Crystal record: PdWS3Se (P3m1)

PdWS3Se was modelled from SnMoS3Se (P3m1; itself made from SnS2 by substitution) by replacing Mo by W, then replacing Sn by Pd.

How was it computed?
VASP relaxed the cell in rev-vdW-DF2, with PBE PAW potentials (S, Se, Pd, W_sv), a 500 eV cutoff, Gaussian smearing of 0.1 eV.

Computing times, on virtual CPUs of a shared server
Method | k-points | One run
rev-vdW-DF2 (VASP) | 12×12×3 | 2.2 min on 2 CPUs
One run is the wall time to compute the 6-atom cell from scratch, at fixed geometry with those k-points, plus any analysis of its bands, orbitals and charges, which differs between methods.

A machine-learned potential finds that this structure, once disturbed, distorts and gains at least 67 meV per atom. The formation energy's elemental references include the S8 molecule.

What does the calculation predict?
Property | rev-vdW-DF2
Formation energy (eV/atom) | −0.409
Volume per atom (Å³) | 19.06

It has no band gap in rev-vdW-DF2.

Where are the atoms?
The crystal is trigonal (P3m1). Its primitive cell in POSCAR format:
PdWS3Se
1.0
3.3896 0 0
-1.6948 2.9355 0
0 0 11.4956
S Se W Pd
3 1 1 1
Direct
0.6667 0.3333 0.7514
0.3333 0.6667 0.2498
0 0 0.9927
0 0 0.5009
0.6667 0.3333 0.1212
0.3333 0.6667 0.634

Pd has 3 S at 2.38 and 3 Se at 2.48 Å; W has 6 S at 2.45 Å.